Relaxed structures: RbCu2I3

In RbCu2I3, one Rb atom in 8 was replaced by Sr, Cs or Tl. All runs used one cell of 48 atoms, in which the atoms and the lattice relaxed.

RbCu2I3 (Pnma), relaxed in r2SCAN:
{"group": "Pnma", "cell": {"a": 14.181, "b": 5.228, "c": 11.193}, "sites": [["Cu", "8d", 0.0237, 0.0007, 0.3406], ["I", "4c", 0.0659, 0.75, 0.8271], ["I", "4c", 0.1054, 0.25, 0.527], ["I", "4c", 0.1672, 0.75, 0.252], ["Rb", "4c", 0.1791, 0.25, 0.0216]]}

RbCu2I3 (Pnma), relaxed in PBEsol:
{"group": "Pnma", "cell": {"a": 13.856, "b": 5.155, "c": 11.042}, "sites": [["Cu", "8d", 0.025, 0.5004, 0.3409], ["I", "4c", 0.0667, 0.25, 0.8266], ["I", "4c", 0.106, 0.75, 0.5275], ["I", "4c", 0.171, 0.25, 0.2534], ["Rb", "4c", 0.1768, 0.75, 0.0243]]}

Sr substituting for Rb in RbCu2I3 (Pnma), 1 in 8, relaxed in r2SCAN:
48
Lattice="0 10.34 0 -0.0761 -5.17 -11.1419 -14.2644 0 -0.0998" pbc="T T T"
Sr -12.029 -3.878 -11.037
Rb -11.699 1.292 -10.966
I -8.737 -1.296 -10.846
I -8.737 3.881 -10.846
I -0.844 -3.878 -9.368
Cu -6.861 -2.586 -9.387
Cu -6.848 -0.001 -9.401
I -0.849 1.292 -9.353
Cu -6.848 2.586 -9.401
Cu -6.861 5.171 -9.387
I -11.897 -1.448 -8.516
I -11.897 4.033 -8.516
I -4.795 -1.301 -8.425
I -4.795 3.886 -8.425
Cu -13.933 -0.01 -7.524
I -8.11 1.293 -7.504
Cu -13.933 2.595 -7.524
I -8.086 6.462 -7.47
Cu -13.989 -2.593 -7.43
Cu -13.989 5.178 -7.43
I -1.561 -1.277 -5.989
I -1.561 3.862 -5.989
Rb -4.568 1.292 -5.85
Rb -4.598 6.463 -5.776
Rb -9.804 -1.269 -5.378
I -12.779 1.292 -5.446
Rb -9.804 3.854 -5.378
I -12.797 6.463 -5.347
Cu -0.309 -0.06 -3.793
Cu -0.309 2.646 -3.793
Cu -0.32 5.119 -3.773
Cu -0.32 7.806 -3.773
I -6.341 -1.237 -3.737
I -6.341 3.822 -3.737
I -2.35 1.293 -2.86
I -9.566 6.462 -2.83
I -2.329 6.462 -2.784
I -9.705 1.293 -2.625
Cu -7.554 0.001 -1.794
Cu -7.554 2.584 -1.794
I -13.222 3.71 -1.825
Cu -7.529 5.165 -1.824
Cu -7.529 7.76 -1.824
I -13.222 9.215 -1.825
I -5.672 1.293 -0.367
I -5.668 6.463 -0.382
Rb -2.562 3.869 -0.276
Rb -2.562 9.056 -0.276

Sr substituting for Rb in RbCu2I3 (Pnma), 1 in 8, relaxed in PBEsol:
48
Lattice="0 10.2125 0 -0.0466 -5.1063 -10.9549 -13.9243 0 -0.0627" pbc="T T T"
Sr -11.696 -3.83 -10.802
Rb -11.464 1.277 -10.765
I -8.52 -1.278 -10.635
I -8.52 3.831 -10.635
I -0.806 -3.83 -9.246
Cu -6.664 -2.553 -9.207
Cu -6.637 -0.004 -9.221
I -0.88 1.277 -9.171
Cu -6.637 2.557 -9.221
Cu -6.664 5.106 -9.207
I -11.556 -1.414 -8.354
I -11.556 3.967 -8.354
I -4.608 -1.299 -8.252
I -4.608 3.852 -8.252
Cu -13.561 -0.01 -7.37
I -7.901 1.277 -7.357
Cu -13.561 2.563 -7.37
Cu -13.611 -2.572 -7.292
Cu -13.611 5.125 -7.292
I -7.908 6.383 -7.332
I -1.474 -1.279 -5.839
Rb -4.485 1.277 -5.767
I -1.474 3.832 -5.839
Rb -4.542 6.383 -5.665
I -12.424 1.277 -5.316
Rb -9.517 -1.249 -5.245
Rb -9.517 3.802 -5.245
I -12.426 6.383 -5.214
Cu -0.306 -0.019 -3.756
Cu -0.306 2.572 -3.756
Cu -0.278 5.072 -3.704
Cu -0.278 7.694 -3.704
I -6.162 -1.218 -3.64
I -6.162 3.771 -3.64
I -2.349 1.277 -2.822
I -9.379 6.383 -2.757
I -2.29 6.383 -2.748
I -9.527 1.277 -2.555
I -12.94 3.686 -1.821
Cu -7.359 5.104 -1.762
Cu -7.359 7.662 -1.762
I -12.94 9.08 -1.821
Cu -7.392 0.006 -1.736
Cu -7.392 2.547 -1.736
I -5.522 1.277 -0.332
Rb -2.515 3.82 -0.281
I -5.506 6.383 -0.345
Rb -2.515 8.946 -0.281

Cs substituting for Rb in RbCu2I3 (Pnma), 1 in 8, relaxed in r2SCAN:
48
Lattice="0 10.4816 0 0.0151 -5.2408 -11.2375 -14.2045 0 0.0195" pbc="T T T"
Cs -11.584 -3.931 -10.962
Rb -11.648 1.31 -10.973
I -8.562 -1.296 -10.949
I -8.562 3.916 -10.949
Cu -6.747 -2.623 -9.457
Cu -6.747 5.244 -9.457
Cu -6.741 0.008 -9.449
Cu -6.741 2.613 -9.449
I -0.944 1.31 -9.263
I -0.955 -3.931 -9.245
I -4.719 -1.314 -8.452
I -4.719 3.934 -8.452
I -11.834 -1.252 -8.328
I -11.834 3.872 -8.328
I -8.02 1.31 -7.576
I -8.048 6.551 -7.601
Cu -13.856 -2.62 -7.378
Cu -13.856 5.24 -7.378
Cu -13.894 0.013 -7.346
Cu -13.894 2.608 -7.346
I -1.511 -1.309 -5.911
Rb -4.547 1.31 -5.859
I -1.511 3.929 -5.911
Rb -4.549 6.551 -5.878
Rb -9.604 -1.324 -5.375
Rb -9.604 3.944 -5.375
I -12.73 1.31 -5.251
I -12.72 6.551 -5.294
Cu -0.355 -0.007 -3.811
Cu -0.355 2.627 -3.811
Cu -0.369 5.244 -3.843
Cu -0.369 7.858 -3.843
I -6.13 -1.324 -3.663
I -6.13 3.944 -3.663
I -9.404 1.31 -2.848
I -2.381 1.31 -2.814
I -9.458 6.551 -2.78
I -2.403 6.551 -2.843
I -13.297 3.976 -1.936
I -13.297 9.126 -1.936
Cu -7.409 -0.008 -1.793
Cu -7.409 2.628 -1.793
Cu -7.416 5.242 -1.796
Cu -7.416 7.86 -1.796
I -5.598 1.31 -0.298
I -5.592 6.551 -0.296
Rb -2.539 3.939 -0.238
Rb -2.539 9.163 -0.238

Cs substituting for Rb in RbCu2I3 (Pnma), 1 in 8, relaxed in PBEsol:
48
Lattice="0 10.334 0 0.0115 -5.167 -11.1019 -13.828 0 0.0153" pbc="T T T"
Cs -11.321 -3.875 -10.81
I -8.357 -1.285 -10.817
Rb -11.37 1.292 -10.803
I -8.357 3.868 -10.817
Cu -6.56 -2.585 -9.346
Cu -6.561 0.005 -9.34
Cu -6.561 2.579 -9.34
Cu -6.56 5.169 -9.346
I -0.966 -3.875 -9.118
I -0.935 1.292 -9.146
I -4.547 -1.29 -8.366
I -4.547 3.874 -8.366
I -11.466 -1.247 -8.219
I -11.466 3.83 -8.219
I -7.848 1.292 -7.503
I -7.859 6.459 -7.518
Cu -13.482 -2.582 -7.29
Cu -13.509 0.009 -7.264
Cu -13.509 2.574 -7.264
Cu -13.482 5.166 -7.29
I -1.484 -1.288 -5.842
Rb -4.468 1.292 -5.822
I -1.484 3.871 -5.842
Rb -4.459 6.459 -5.846
Rb -9.317 -1.308 -5.276
Rb -9.317 3.892 -5.276
I -12.375 1.292 -5.2
I -12.371 6.459 -5.233
Cu -0.355 -0.005 -3.772
Cu -0.355 2.588 -3.772
Cu -0.368 5.169 -3.799
Cu -0.368 7.748 -3.799
I -5.939 -1.305 -3.602
I -5.939 3.888 -3.602
I -9.209 1.292 -2.801
I -2.37 1.292 -2.799
I -2.39 6.459 -2.826
I -9.262 6.459 -2.728
I -12.915 3.914 -1.93
I -12.915 9.003 -1.93
Cu -7.226 -0.005 -1.766
Cu -7.226 2.589 -1.766
Cu -7.234 5.168 -1.77
Cu -7.234 7.75 -1.77
I -5.434 1.292 -0.293
Rb -2.442 3.883 -0.272
I -5.435 6.459 -0.292
Rb -2.442 9.034 -0.272

Tl substituting for Rb in RbCu2I3 (Pnma), 1 in 8, relaxed in r2SCAN:
48
Lattice="0 10.4276 0 -0.0066 -5.2138 -11.1276 -14.1939 0 -0.0084" pbc="T T T"
Tl -11.845 -3.91 -10.919
Rb -11.635 1.303 -10.906
I -8.61 -1.309 -10.803
I -8.61 3.915 -10.803
Cu -6.769 -0.001 -9.351
Cu -6.769 2.608 -9.351
I -0.891 -3.91 -9.268
Cu -6.77 -2.611 -9.338
Cu -6.77 5.218 -9.338
I -0.913 1.303 -9.245
I -11.817 -1.359 -8.39
I -4.723 -1.304 -8.358
I -4.723 3.911 -8.358
I -11.817 3.966 -8.39
I -8.031 1.303 -7.465
Cu -13.855 -2.615 -7.358
Cu -13.823 -0.004 -7.39
Cu -13.823 2.611 -7.39
Cu -13.855 5.222 -7.358
I -8.015 6.517 -7.442
I -1.475 -1.304 -5.881
I -1.475 3.911 -5.881
Rb -4.566 1.303 -5.799
Rb -4.572 6.517 -5.774
Rb -9.655 -1.289 -5.322
I -12.675 1.303 -5.311
Rb -9.655 3.896 -5.322
I -12.683 6.517 -5.268
Cu -0.317 -0.002 -3.807
Cu -0.317 2.609 -3.807
Cu -0.306 5.203 -3.778
Cu -0.306 7.832 -3.778
I -6.19 -1.289 -3.643
I -6.19 3.896 -3.643
I -2.36 1.303 -2.82
I -9.472 6.517 -2.767
I -2.338 6.517 -2.793
I -9.535 1.303 -2.695
I -13.24 3.861 -1.912
I -13.24 9.173 -1.912
Cu -7.471 0 -1.764
Cu -7.471 2.607 -1.764
Cu -7.449 5.205 -1.754
Cu -7.449 7.829 -1.754
I -5.611 1.303 -0.302
I -5.598 6.517 -0.304
Rb -2.566 3.904 -0.245
Rb -2.566 9.13 -0.245

Tl substituting for Rb in RbCu2I3 (Pnma), 1 in 8, relaxed in PBEsol:
48
Lattice="0 10.2869 0 -0.0033 -5.1434 -10.9745 -13.8359 0 -0.0043" pbc="T T T"
Tl -11.567 -3.858 -10.74
I -8.41 -1.299 -10.653
Rb -11.374 1.286 -10.723
I -8.41 3.871 -10.653
Cu -6.587 -2.575 -9.21
Cu -6.588 -0.003 -9.227
Cu -6.588 2.574 -9.227
Cu -6.587 5.147 -9.21
I -0.867 -3.858 -9.146
I -0.917 1.286 -9.104
I -11.472 -1.353 -8.271
I -4.555 -1.286 -8.253
I -11.472 3.924 -8.271
I -4.555 3.857 -8.253
I -7.855 1.286 -7.376
Cu -13.457 -0.007 -7.285
Cu -13.457 2.579 -7.285
I -7.832 6.429 -7.343
Cu -13.495 -2.58 -7.245
Cu -13.495 5.152 -7.245
I -1.446 -1.289 -5.794
I -1.446 3.861 -5.794
Rb -4.487 1.286 -5.748
Rb -4.483 6.429 -5.721
Rb -9.385 -1.269 -5.219
I -12.338 1.286 -5.238
Rb -9.385 3.84 -5.219
I -12.344 6.429 -5.189
Cu -0.315 0.001 -3.756
Cu -0.315 2.571 -3.756
Cu -0.294 5.133 -3.717
Cu -0.294 7.726 -3.717
I -6.014 -1.275 -3.584
I -6.014 3.846 -3.584
I -2.349 1.286 -2.796
I -2.316 6.429 -2.758
I -9.287 6.429 -2.716
I -9.35 1.286 -2.639
I -12.875 3.791 -1.88
I -12.875 9.067 -1.88
Cu -7.296 0.001 -1.74
Cu -7.296 2.57 -1.74
Cu -7.278 5.136 -1.724
Cu -7.278 7.723 -1.724
I -5.459 1.286 -0.299
Rb -2.468 3.848 -0.269
I -5.447 6.429 -0.3
Rb -2.468 9.01 -0.269
